Relaxed structures: IrPtCuAl

In IrPtCuAl, every Pt atom was replaced by Ni, Ru or Pd. Each began in the structure of IrPtCuAl, and the atoms and the lattice relaxed within its symmetry.

IrPtCuAl (F-43m), relaxed in WC (GPAW):
{"group": "F-43m", "cell": {"a": 5.989}, "sites": [["Al", "4d", 0.25, 0.25, 0.75], ["Cu", "4c", 0.25, 0.25, 0.25], ["Ir", "4a", 0, 0, 0], ["Pt", "4b", 0, 0, 0.5]]}

IrPtCuAl (F-43m), relaxed in N12 (VASP):
{"group": "F-43m", "cell": {"a": 5.976}, "sites": [["Al", "4d", 0.25, 0.25, 0.75], ["Cu", "4c", 0.25, 0.25, 0.25], ["Ir", "4a", 0, 0, 0], ["Pt", "4b", 0, 0, 0.5]]}

IrPtCuAl (F-43m), relaxed in SCAN (VASP):
{"group": "F-43m", "cell": {"a": 5.924}, "sites": [["Al", "4d", 0.25, 0.25, 0.75], ["Cu", "4c", 0.25, 0.25, 0.25], ["Ir", "4a", 0, 0, 0], ["Pt", "4b", 0, 0, 0.5]]}

IrNiCuAl (F-43m), relaxed in WC (GPAW):
{"group": "F-43m", "cell": {"a": 5.828}, "sites": [["Al", "4d", 0.25, 0.25, 0.75], ["Cu", "4c", 0.25, 0.25, 0.25], ["Ir", "4a", 0, 0, 0], ["Ni", "4b", 0, 0, 0.5]]}

IrNiCuAl (F-43m), relaxed in N12 (VASP):
{"group": "F-43m", "cell": {"a": 5.811}, "sites": [["Al", "4d", 0.25, 0.25, 0.75], ["Cu", "4c", 0.25, 0.25, 0.25], ["Ir", "4a", 0, 0, 0], ["Ni", "4b", 0, 0, 0.5]]}

IrNiCuAl (F-43m), relaxed in SCAN (VASP):
{"group": "F-43m", "cell": {"a": 5.777}, "sites": [["Al", "4d", 0.25, 0.25, 0.75], ["Cu", "4c", 0.25, 0.25, 0.25], ["Ir", "4a", 0, 0, 0], ["Ni", "4b", 0, 0, 0.5]]}

IrRuCuAl (F-43m), relaxed in r2SCAN (our DFT code):
{"group": "F-43m", "cell": {"a": 5.934}, "sites": [["Al", "4d", 0.25, 0.25, 0.75], ["Cu", "4c", 0.25, 0.25, 0.25], ["Ir", "4a", 0, 0, 0], ["Ru", "4b", 0, 0, 0.5]]}

IrRuCuAl (F-43m), relaxed in PBEsol (our DFT code):
{"group": "F-43m", "cell": {"a": 5.916}, "sites": [["Al", "4d", 0.25, 0.25, 0.75], ["Cu", "4c", 0.25, 0.25, 0.25], ["Ir", "4a", 0, 0, 0], ["Ru", "4b", 0, 0, 0.5]]}

IrRuCuAl (F-43m), relaxed in WC (GPAW):
{"group": "F-43m", "cell": {"a": 5.935}, "sites": [["Al", "4d", 0.25, 0.25, 0.75], ["Cu", "4c", 0.25, 0.25, 0.25], ["Ir", "4a", 0, 0, 0], ["Ru", "4b", 0, 0, 0.5]]}

IrRuCuAl (F-43m), relaxed in N12 (VASP):
{"group": "F-43m", "cell": {"a": 5.927}, "sites": [["Al", "4d", 0.25, 0.25, 0.75], ["Cu", "4c", 0.25, 0.25, 0.25], ["Ir", "4a", 0, 0, 0], ["Ru", "4b", 0, 0, 0.5]]}

IrRuCuAl (F-43m), relaxed in SCAN (VASP):
{"group": "F-43m", "cell": {"a": 5.882}, "sites": [["Al", "4d", 0.25, 0.25, 0.75], ["Cu", "4c", 0.25, 0.25, 0.25], ["Ir", "4a", 0, 0, 0], ["Ru", "4b", 0, 0, 0.5]]}

IrPdCuAl (F-43m), relaxed in PBEsol (our DFT code):
{"group": "F-43m", "cell": {"a": 5.955}, "sites": [["Al", "4d", 0.25, 0.25, 0.75], ["Cu", "4c", 0.25, 0.25, 0.25], ["Ir", "4a", 0, 0, 0], ["Pd", "4b", 0, 0, 0.5]]}

IrPdCuAl (F-43m), relaxed in WC (GPAW):
{"group": "F-43m", "cell": {"a": 5.973}, "sites": [["Al", "4d", 0.25, 0.25, 0.75], ["Cu", "4c", 0.25, 0.25, 0.25], ["Ir", "4a", 0, 0, 0], ["Pd", "4b", 0, 0, 0.5]]}

IrPdCuAl (F-43m), relaxed in N12 (VASP):
{"group": "F-43m", "cell": {"a": 5.969}, "sites": [["Al", "4d", 0.25, 0.25, 0.75], ["Cu", "4c", 0.25, 0.25, 0.25], ["Ir", "4a", 0, 0, 0], ["Pd", "4b", 0, 0, 0.5]]}

IrPdCuAl (F-43m), relaxed in SCAN (VASP):
{"group": "F-43m", "cell": {"a": 5.927}, "sites": [["Al", "4d", 0.25, 0.25, 0.75], ["Cu", "4c", 0.25, 0.25, 0.25], ["Ir", "4a", 0, 0, 0], ["Pd", "4b", 0, 0, 0.5]]}

IrNiCuAl (F-43m), held on the lattice of IrPtCuAl, spin-polarized, relaxed in r2SCAN (our DFT code):
{"group": "F-43m", "cell": {"a": 5.985}, "sites": [["Al", "4d", 0.25, 0.25, 0.75], ["Cu", "4c", 0.25, 0.25, 0.25], ["Ir", "4a", 0, 0, 0], ["Ni", "4b", 0, 0, 0.5]]}

IrNiCuAl (F-43m), held on the lattice of IrPtCuAl, spin-polarized, relaxed in PBEsol (our DFT code):
{"group": "F-43m", "cell": {"a": 5.969}, "sites": [["Al", "4d", 0.25, 0.25, 0.75], ["Cu", "4c", 0.25, 0.25, 0.25], ["Ir", "4a", 0, 0, 0], ["Ni", "4b", 0, 0, 0.5]]}

IrNiCuAl (F-43m), held on the lattice of IrPtCuAl, spin-polarized, relaxed in WC (GPAW):
{"group": "F-43m", "cell": {"a": 5.989}, "sites": [["Al", "4d", 0.25, 0.25, 0.75], ["Cu", "4c", 0.25, 0.25, 0.25], ["Ir", "4a", 0, 0, 0], ["Ni", "4b", 0, 0, 0.5]]}

IrNiCuAl (F-43m), held on the lattice of IrPtCuAl, spin-polarized, relaxed in N12 (VASP):
{"group": "F-43m", "cell": {"a": 5.976}, "sites": [["Al", "4d", 0.25, 0.25, 0.75], ["Cu", "4c", 0.25, 0.25, 0.25], ["Ir", "4a", 0, 0, 0], ["Ni", "4b", 0, 0, 0.5]]}

IrNiCuAl (F-43m), held on the lattice of IrPtCuAl, spin-polarized, relaxed in SCAN (VASP):
{"group": "F-43m", "cell": {"a": 5.924}, "sites": [["Al", "4d", 0.25, 0.25, 0.75], ["Cu", "4c", 0.25, 0.25, 0.25], ["Ir", "4a", 0, 0, 0], ["Ni", "4b", 0, 0, 0.5]]}
